Relaxed structures: Ba3W2O9

Hydrostatic pressure was applied to Ba3W2O9. The atoms and the lattice relaxed at each pressure.

Ba3W2O9 (R-3m), relaxed in HSE06 (VASP):
{"group": "R-3m", "cell": {"a": 5.733, "c": 20.945}, "sites": [["Ba", "3a", 0, 0, 0], ["Ba", "6c", 0, 0, 0.2119], ["O", "9e", 0, 0.5, 0], ["O", "18h", 0.0167, 0.5083, 0.2295], ["W", "6c", 0, 0, 0.394]]}

Ba3W2O9 (R-3m), relaxed in PBEsol (Quantum ESPRESSO):
{"group": "R-3m", "cell": {"a": 5.714, "c": 20.783}, "sites": [["Ba", "3a", 0, 0, 0], ["Ba", "6c", 0, 0, 0.2119], ["O", "9e", 0, 0.5, 0], ["O", "18h", 0.0131, 0.5066, 0.2283], ["W", "6c", 0, 0, 0.3945]]}

Ba3W2O9 (R-3m), at 1.5 GPa, relaxed in HSE06 (VASP):
{"group": "R-3m", "cell": {"a": 5.711, "c": 20.813}, "sites": [["Ba", "3a", 0, 0, 0], ["Ba", "6c", 0, 0, 0.2118], ["O", "9e", 0, 0.5, 0], ["O", "18h", 0.0155, 0.5078, 0.2291], ["W", "6c", 0, 0, 0.3943]]}

Ba3W2O9 (R-3m), at 1.5 GPa, relaxed in PBEsol (Quantum ESPRESSO):
{"group": "R-3m", "cell": {"a": 5.693, "c": 20.661}, "sites": [["Ba", "3a", 0, 0, 0], ["Ba", "6c", 0, 0, 0.212], ["O", "9e", 0, 0.5, 0], ["O", "18h", 0.012, 0.506, 0.2279], ["W", "6c", 0, 0, 0.3948]]}

Ba3W2O9 (R-3m), at 1.5 GPa, relaxed in r2SCAN (VASP):
{"group": "R-3m", "cell": {"a": 5.726, "c": 20.794}, "sites": [["Ba", "3a", 0, 0, 0], ["Ba", "6c", 0, 0, 0.2116], ["O", "9e", 0, 0.5, 0], ["O", "18h", 0.0142, 0.5071, 0.2284], ["W", "6c", 0, 0, 0.3945]]}

Ba3W2O9 (R-3m), at 3 GPa, relaxed in HSE06 (VASP):
{"group": "R-3m", "cell": {"a": 5.691, "c": 20.693}, "sites": [["Ba", "3a", 0, 0, 0], ["Ba", "6c", 0, 0, 0.2117], ["O", "9e", 0, 0.5, 0], ["O", "18h", 0.0145, 0.5072, 0.2286], ["W", "6c", 0, 0, 0.3945]]}

Ba3W2O9 (R-3m), at 3 GPa, relaxed in PBEsol (Quantum ESPRESSO):
{"group": "R-3m", "cell": {"a": 5.674, "c": 20.55}, "sites": [["Ba", "3a", 0, 0, 0], ["Ba", "6c", 0, 0, 0.212], ["O", "9e", 0, 0.5, 0], ["O", "18h", 0.011, 0.5055, 0.2275], ["W", "6c", 0, 0, 0.3951]]}

Ba3W2O9 (R-3m), at 3 GPa, relaxed in r2SCAN (VASP):
{"group": "R-3m", "cell": {"a": 5.707, "c": 20.682}, "sites": [["Ba", "3a", 0, 0, 0], ["Ba", "6c", 0, 0, 0.2116], ["O", "9e", 0, 0.5, 0], ["O", "18h", 0.0131, 0.5066, 0.228], ["W", "6c", 0, 0, 0.3948]]}

Ba3W2O9 (R-3m), at 6 GPa, relaxed in HSE06 (VASP) (doubtful: two programs disagree under PBEsol):
{"group": "R-3m", "cell": {"a": 5.654, "c": 20.482}, "sites": [["Ba", "3a", 0, 0, 0], ["Ba", "6c", 0, 0, 0.2117], ["O", "9e", 0, 0.5, 0], ["O", "18h", 0.0125, 0.5063, 0.2279], ["W", "6c", 0, 0, 0.395]]}

Ba3W2O9 (R-3m), at 6 GPa, relaxed in PBEsol (Quantum ESPRESSO) (doubtful: two programs disagree under PBEsol):
{"group": "R-3m", "cell": {"a": 5.638, "c": 20.356}, "sites": [["Ba", "3a", 0, 0, 0], ["Ba", "6c", 0, 0, 0.2123], ["O", "9e", 0, 0.5, 0], ["O", "18h", 0.0091, 0.5046, 0.2268], ["W", "6c", 0, 0, 0.3956]]}

Ba3W2O9 (R-3m), at 6 GPa, relaxed in r2SCAN (VASP) (doubtful: two programs disagree under PBEsol):
{"group": "R-3m", "cell": {"a": 5.67, "c": 20.484}, "sites": [["Ba", "3a", 0, 0, 0], ["Ba", "6c", 0, 0, 0.2117], ["O", "9e", 0, 0.5, 0], ["O", "18h", 0.0113, 0.5056, 0.2274], ["W", "6c", 0, 0, 0.3953]]}
